Relaxed structures: NaTi15Al8N8

A second Na atom was put on Ti sites at different distances from the first, in Na-doped Ti2AlN. All runs used one cell of 32 atoms, in which the atoms and the lattice relaxed.

NaTi15Al8N8 (P3m1), relaxed in r2SCAN:
{"group": "P3m1", "cell": {"a": 5.989, "c": 13.673}, "sites": [["Al", "1a", 0, 0, 0.2505], ["Al", "1c", "2/3", "1/3", 0.7479], ["Al", "3d", 0.0035, 0.5018, 0.2496], ["Al", "3d", 0.1729, 0.3458, 0.7537], ["N", "1b", "1/3", "2/3", 0.0017], ["N", "1b", "1/3", "2/3", 0.4997], ["N", "3d", 0.3334, 0.1667, 0.0008], ["N", "3d", 0.3461, 0.173, 0.4947], ["Na", "1a", 0, 0, 0.5969], ["Ti", "1a", 0, 0, 0.9167], ["Ti", "1c", "2/3", "1/3", 0.0871], ["Ti", "1c", "2/3", "1/3", 0.4087], ["Ti", "3d", 0.1655, 0.331, 0.4155], ["Ti", "3d", 0.1667, 0.3334, 0.086], ["Ti", "3d", 0.5001, 0.0002, 0.9165], ["Ti", "3d", 0.5017, 0.0035, 0.58]]}

NaTi15Al8N8 (P3m1), relaxed in PBEsol:
{"group": "P3m1", "cell": {"a": 5.964, "c": 13.591}, "sites": [["Al", "1a", 0, 0, 0.2505], ["Al", "1c", "2/3", "1/3", 0.7477], ["Al", "3d", 0.0034, 0.5017, 0.2495], ["Al", "3d", 0.1729, 0.3459, 0.7539], ["N", "1b", "1/3", "2/3", 0.0017], ["N", "1b", "1/3", "2/3", 0.4994], ["N", "3d", 0.3334, 0.1667, 0.001], ["N", "3d", 0.3454, 0.1727, 0.4945], ["Na", "1a", 0, 0, 0.5977], ["Ti", "1a", 0, 0, 0.9174], ["Ti", "1c", "2/3", "1/3", 0.0864], ["Ti", "1c", "2/3", "1/3", 0.4091], ["Ti", "3d", 0.1657, 0.3313, 0.4159], ["Ti", "3d", 0.1667, 0.3334, 0.0855], ["Ti", "3d", 0.5002, 0.0003, 0.9172], ["Ti", "3d", 0.5018, 0.0035, 0.5792]]}

NaTi7Al4N4 (Pm), close pair, relaxed in r2SCAN:
{"group": "Pm", "cell": {"a": 5.223, "b": 2.99, "c": 13.88, "beta": 90.1}, "sites": [["Al", "1a", 0.3312, 0, 0.2491], ["Al", "1a", 0.6875, 0, 0.752], ["Al", "1b", 0.1544, 0.5, 0.7641], ["Al", "1b", 0.8408, 0.5, 0.2477], ["N", "1a", 0.9888, 0, 0.4929], ["N", "1a", 0.999, 0, 0.0036], ["N", "1b", 0.4985, 0.5, 0.0036], ["N", "1b", 0.5162, 0.5, 0.4847], ["Na", "1a", 0.3309, 0, 0.5949], ["Ti", "1a", 0.3331, 0, 0.9203], ["Ti", "1a", 0.6636, 0, 0.4067], ["Ti", "1a", 0.6654, 0, 0.0875], ["Ti", "1b", 0.1659, 0.5, 0.0865], ["Ti", "1b", 0.1718, 0.5, 0.4145], ["Ti", "1b", 0.8224, 0.5, 0.5709], ["Ti", "1b", 0.8304, 0.5, 0.921]]}

NaTi7Al4N4 (Pm), close pair, relaxed in PBEsol:
{"group": "Pm", "cell": {"a": 5.199, "b": 2.976, "c": 13.812, "beta": 90.04}, "sites": [["Al", "1a", 0.3125, 0, 0.2478], ["Al", "1a", 0.6689, 0, 0.7511], ["Al", "1b", 0.1594, 0.5, 0.7524], ["Al", "1b", 0.8444, 0.5, 0.235], ["N", "1a", 0.0006, 0, 0.9963], ["N", "1a", 0.0108, 0, 0.5078], ["N", "1b", 0.4853, 0.5, 0.5156], ["N", "1b", 0.501, 0.5, 0.9961], ["Na", "1a", 0.6699, 0, 0.4046], ["Ti", "1a", 0.3341, 0, 0.913], ["Ti", "1a", 0.3363, 0, 0.5933], ["Ti", "1a", 0.6662, 0, 0.079], ["Ti", "1b", 0.1693, 0.5, 0.0783], ["Ti", "1b", 0.1784, 0.5, 0.4302], ["Ti", "1b", 0.8291, 0.5, 0.5855], ["Ti", "1b", 0.8338, 0.5, 0.914]]}

NaTi7Al4N4 (P-3m1), middle pair, relaxed in r2SCAN:
{"group": "P-3m1", "cell": {"a": 6.015, "c": 13.785}, "sites": [["Al", "2d", "1/3", "2/3", 0.7485], ["Al", "6i", 0.1579, 0.3158, 0.2451], ["N", "1a", 0, 0, 0], ["N", "1b", 0, 0, 0.5], ["N", "3e", 0, 0.5, 0], ["N", "3f", 0, 0.5, 0.5], ["Na", "2d", "1/3", "2/3", 0.3961], ["Ti", "2d", "1/3", "2/3", 0.0827], ["Ti", "6i", 0.1668, 0.3336, 0.9165], ["Ti", "6i", 0.1713, 0.3426, 0.5787]]}

NaTi7Al4N4 (P-3m1), middle pair, relaxed in PBEsol:
{"group": "P-3m1", "cell": {"a": 5.987, "c": 13.714}, "sites": [["Al", "2d", "1/3", "2/3", 0.7482], ["Al", "6i", 0.1582, 0.3164, 0.2448], ["N", "1a", 0, 0, 0], ["N", "1b", 0, 0, 0.5], ["N", "3e", 0, 0.5, 0], ["N", "3f", 0, 0.5, 0.5], ["Na", "2d", "1/3", "2/3", 0.3953], ["Ti", "2d", "1/3", "2/3", 0.0823], ["Ti", "6i", 0.1669, 0.3338, 0.9171], ["Ti", "6i", 0.1711, 0.3423, 0.5784]]}

NaTi7Al4N4 (Aem2), far pair, relaxed in r2SCAN:
{"group": "Aem2", "cell": {"a": 13.681, "b": 6.03, "c": 10.489}, "sites": [["Al", "4a", 0, 0, 0.3219], ["Al", "4b", 0.5, 0, 0.1693], ["Al", "4c", 0.0071, 0.25, 0.0893], ["Al", "4c", 0.499, 0.25, 0.4153], ["N", "4c", 0.2507, 0.25, 0.7504], ["N", "4c", 0.2573, 0.25, 0.2435], ["N", "8d", 0.2565, 0.0098, 0.0034], ["Na", "4c", 0.1544, 0.25, 0.4184], ["Ti", "4c", 0.172, 0.25, 0.9183], ["Ti", "4c", 0.3355, 0.25, 0.5829], ["Ti", "4c", 0.3414, 0.25, 0.0834], ["Ti", "8d", 0.1725, 0.0034, 0.166], ["Ti", "8d", 0.3342, 0.0019, 0.3343]]}

NaTi7Al4N4 (Aem2), far pair, relaxed in PBEsol:
{"group": "Aem2", "cell": {"a": 13.613, "b": 6.005, "c": 10.439}, "sites": [["Al", "4a", 0, 0, 0.3221], ["Al", "4b", 0.5, 0, 0.169], ["Al", "4c", 0.0078, 0.25, 0.0885], ["Al", "4c", 0.499, 0.25, 0.4155], ["N", "4c", 0.2514, 0.25, 0.7504], ["N", "4c", 0.2574, 0.25, 0.244], ["N", "8d", 0.2568, 0.0091, 0.0033], ["Na", "4c", 0.1538, 0.25, 0.4186], ["Ti", "4c", 0.1732, 0.25, 0.9184], ["Ti", "4c", 0.3351, 0.25, 0.5831], ["Ti", "4c", 0.3411, 0.25, 0.0835], ["Ti", "8d", 0.1736, 0.0033, 0.166], ["Ti", "8d", 0.3339, 0.0016, 0.3342]]}
